Relaxed structures: Nb2O5

In Nb2O5, every O atom was replaced by S or Se. Each began in the structure of Nb2O5, and the atoms and the lattice relaxed within its symmetry.

Nb2O5 (C2/m), relaxed in PBEsol (our DFT code):
{"group": "C2/m", "cell": {"a": 12.868, "b": 3.82, "c": 3.958, "beta": 90.66}, "sites": [["Nb", "4i", 0.1466, 0, 0.0624], ["O", "2a", 0, 0, 0], ["O", "4i", 0.1489, 0, 0.5132], ["O", "4i", 0.1848, 0.5, 0.0037]]}

Nb2S5 (C2/m), unstable to distortion according to a learned potential, relaxed in PBEsol (our DFT code):
{"group": "C2/m", "cell": {"a": 14.535, "b": 4.617, "c": 5.415, "beta": 90.56}, "sites": [["Nb", "4i", 0.1562, 0, 0.1076], ["S", "2a", 0, 0, 0], ["S", "4i", 0.1534, 0, 0.5033], ["S", "4i", 0.1735, 0.5, 0.9633]]}

Nb2S5 (C2/m), unstable to distortion according to a learned potential, relaxed in r2SCAN (VASP) (doubtful: it relaxed to a cell whose proportions differ from the given one's by over 8%):
{"group": "C2/m", "cell": {"a": 14.642, "b": 4.564, "c": 6.032, "beta": 90.96}, "sites": [["Nb", "4i", 0.1525, 0, 0.8875], ["S", "2a", 0, 0, 0], ["S", "4i", 0.1458, 0, 0.5342], ["S", "4i", 0.1769, 0.5, 0.0317]]}

Nb2Se5 (C2/m), unstable to distortion according to a learned potential, relaxed in PBEsol (our DFT code) (doubtful):
{"group": "C2/m", "cell": {"a": 15.036, "b": 4.796, "c": 5.787, "beta": 90.26}, "sites": [["Nb", "4i", 0.1588, 0, 0.1069], ["Se", "2a", 0, 0, 0], ["Se", "4i", 0.1542, 0, 0.4992], ["Se", "4i", 0.1684, 0.5, 0.9448]]}

Nb2Se5 (C2/m), unstable to distortion according to a learned potential, relaxed in r2SCAN (VASP) (doubtful: it relaxed to a cell whose proportions differ from the given one's by over 8%):
{"group": "C2/m", "cell": {"a": 15.384, "b": 4.735, "c": 6.401, "beta": 90.87}, "sites": [["Nb", "4i", 0.1526, 0, 0.8881], ["Se", "2a", 0, 0, 0], ["Se", "4i", 0.1467, 0, 0.5347], ["Se", "4i", 0.1761, 0.5, 0.0438]]}
